Triclinic Y2CoGe2O8 from first principles

The starting structure is that of Tb2CuGe2O8 (Cm), with Cu replaced by Co, and Tb replaced by Y.

Method
VASP relaxed the atoms and the lattice in PBE+U, with PBE PAW potentials (O, Co, Ge_d, Y_sv), a 520 eV cutoff, Gaussian smearing of 0.05 eV, U = 3.32 eV on Co d and 3×3×5 k-points along the computed cell's own vectors. r2SCAN was run once at that geometry, with no U, from the same starting spins. The spins are collinear and spin–orbit coupling is left out, so no moment has an orbital part. An atom's moment is the part within a sphere round it, so the atoms' moments needn't add up to the cell's. In a test, such moments on V to Ni lay typically 0.2 to 0.4 μB from measured ordered moments. In a test, a search of spin orders like the one below ended with antiparallel spins for three in four known antiferromagnets, and with parallel ones for seven in eight ferromagnets.

Computing times, on virtual CPUs of a shared server
Method | k-points | Work | Runs | Total CPU time
PBE+U (VASP) | 3×3×5 | 1 cell of 26 atoms, relaxed | 28 | 51 h
r2SCAN (VASP) | 3×3×5 | 1 cell of 26 atoms, fixed geometry | 1 | 8.3 h
A total includes any relaxation, mostly from another method's geometry, and further runs for band edges, spin states, other properties or references, whose cells and meshes can differ.

The relaxed crystal lies within 0.1 Å of the higher symmetry Cm. In a test of crystals so near a higher symmetry, about one in twenty had stopped over 1 meV per atom short of its minimum. The PBE+U formation energy is against the pure elements, each relaxed by the same method but with no U on Co. It includes the fitted corrections of Wang et al. (2021) that the Materials Project uses: −0.687 eV for each O and −1.638 eV for each Co. In a test on known compounds, such values lay typically 0.05 eV per atom from measured enthalpies, and over 0.18 in one case of ten. It doesn't show whether the crystal is stable against other compounds.

Structure
The crystal is triclinic (P1). Its 26-atom cell in POSCAR format:
Y2CoGe2O8
1.0
4.7853 -7.6232 -0.0826
4.8118 7.6395 -0.0691
-2.7462 -0.0008 4.365
O Co Ge Y
16 2 4 4
Direct
0.6055 0.0828 0.8858
0.0831 0.6039 0.8837
0.2673 0.0817 0.6096
0.0785 0.2639 0.6068
0.4932 0.4937 0.0083
0.2535 0.7349 0.5325
0.7333 0.254 0.5331
0.5757 0.76 0.7539
0.762 0.5777 0.7557
0.34 0.3401 0.3375
0.8442 0.8436 0.3624
0.5016 0.8338 0.2374
0.8323 0.5002 0.2359
0.9977 0.9977 0.9989
0.3425 0.9946 0.0701
0.9957 0.3437 0.0713
0.3685 0.9479 0.4229
0.9464 0.3671 0.4216
0.1712 0.1712 0.3938
0.4594 0.879 0.9123
0.879 0.4594 0.9123
0.6681 0.6681 0.9748
0.5287 0.2928 0.1632
0.2949 0.5312 0.1684
0.8032 0.0409 0.6812
0.0387 0.8005 0.6818

Spin moments in μB, in the same order of atoms:
PBE+U: 0.03 −0.03 0.05 −0.05 0.00 0.04 −0.04 0.00 0.00 0.00 0.00 0.04 −0.04 0.00 0.04 −0.04 2.69 −2.69 0.00 0.00 0.00 0.00 0.00 0.00 0.00 0.00
r2SCAN: 0.04 −0.04 0.06 −0.06 0.00 0.05 −0.05 0.00 0.00 0.00 0.00 0.04 −0.04 0.00 0.06 −0.06 2.64 −2.64 0.00 −0.01 0.00 0.00 0.00 0.00 0.00 0.00

Results
Net spin moment of the 26-atom cell: PBE+U gives 0.00 μB, r2SCAN gives 0.00 μB
Formation energy: PBE+U gives −2.782 eV/atom
Volume: PBE+U gives 12.17 Å³ per atom

In PBE+U the state given has antiparallel spins that cancel, and a gap at the computed k-points. Its spins started with sizes of 4 μB on Co. The crystal was first relaxed from a start with parallel spins, and one other pattern of signs was then tried at that geometry. That lay 6 meV per atom of Co below the first state, so it was relaxed in its turn and is the one given. The first had parallel spins, with a net moment of 6.00 μB for this cell. So small a difference leaves the true order open. The relaxation kept the symmetry of the atoms and their starting spins. Any distortions of under 0.02 Å were then averaged out. The crystal started in the space group Cm and ended in P1. That change may belong to this one state at 0 K, and need not be seen in a sample.